Orthorhombic RbKFeO2 from first principles

The starting structure is that of Rb2SnO2 (P212121), with Sn replaced by Fe, and the Rb on one of its sites replaced by K.

Method
VASP relaxed the atoms and the lattice in PBE+U, with PBE PAW potentials (O, K_sv, Fe_pv, Rb_sv), a 520 eV cutoff, Gaussian smearing of 0.05 eV, U = 5.3 eV on Fe d and 4×3×2 k-points along the computed cell's own vectors. r2SCAN was run once at that geometry, with no U, from the same starting spins. The spins are collinear and spin–orbit coupling is left out, so no moment has an orbital part. An atom's moment is the part within a sphere round it, so the atoms' moments needn't add up to the cell's. In a test, such moments on V to Ni lay typically 0.2 to 0.4 μB from measured ordered moments. In a test, a search of spin orders like the one below ended with antiparallel spins for three in four known antiferromagnets, and with parallel ones for seven in eight ferromagnets.

Computing times, on virtual CPUs of a shared Intel Xeon server
Method | k-points | Work | Runs | Total CPU time
PBE+U (VASP) | 4×3×2 | 1 cell of 20 atoms, relaxed | 13 | 7.2 h
r2SCAN (VASP) | 4×3×2 | 1 cell of 20 atoms, fixed geometry | 1 | 60 min
A total includes any relaxation, mostly from another method's geometry, and further runs for band edges, spin states, other properties or references, whose cells and meshes can differ.

The atoms moved far, or the cell changed much in shape, as it relaxed. So its bonds may not be those of the starting structure. The PBE+U formation energy is against the pure elements, each relaxed by the same method but with no U on Fe. It includes the fitted corrections of Wang et al. (2021) that the Materials Project uses: −0.687 eV for each O and −2.256 eV for each Fe. In a test on known compounds, such values lay typically 0.05 eV per atom from measured enthalpies, and over 0.18 in one case of ten. It doesn't show whether the crystal is stable against other compounds.

Results
Net spin moment of the 20-atom cell: PBE+U gives 0.00 μB, r2SCAN gives 0.00 μB
Formation energy: PBE+U gives −1.474 eV/atom
Volume: PBE+U gives 24.63 Å³ per atom

In PBE+U the state given has antiparallel spins that cancel, and a gap at the computed k-points. Its spins started with sizes of 5 μB on Fe. The crystal was first relaxed from a start with parallel spins, and two other patterns of signs were then tried at that geometry. The lower lay 50 meV per atom of Fe below the first state, so it was relaxed in its turn and is the one given. The first had parallel spins, with a net moment of 16.00 μB for this cell. An order that wasn't tried may lie lower. The relaxation kept the symmetry of the atoms and their starting spins. Any distortions of under 0.02 Å were then averaged out.

Structure
The crystal is orthorhombic (P212121). Its 20-atom cell in extended XYZ format, in Å:
20
Lattice="5.4948 0 0 0 7.0272 0 0 0 12.7578" pbc="T T T"
O 1.957 4.748 0.853
O 2.424 4.271 5.202
O 5.171 6.27 7.556
O 0.791 2.279 7.232
O 3.071 0.757 1.177
O 3.538 1.235 5.526
O 4.704 5.792 11.905
O 0.324 2.756 11.581
K 5.16 4.366 5.674
K 3.082 2.661 12.053
K 0.334 0.852 0.705
K 2.413 6.175 7.084
Fe 3.213 6.103 0.323
Fe 2.282 2.589 6.056
Fe 5.029 0.925 6.702
Fe 0.466 4.438 12.435
Rb 5.034 3.982 9.135
Rb 3.208 3.046 2.756
Rb 2.287 6.559 3.622
Rb 0.46 0.468 10.001

Spin moments in μB, in the same order of atoms:
PBE+U: 0.00 0.09 −0.09 0.00 0.09 0.00 0.00 −0.09 0.00 0.00 0.00 0.00 3.66 3.66 −3.66 −3.66 0.00 0.00 0.00 0.00
r2SCAN: 0.00 0.18 −0.18 0.00 0.18 0.00 0.00 −0.18 0.00 0.00 0.00 0.00 3.51 3.51 −3.51 −3.51 0.00 0.00 0.00 0.00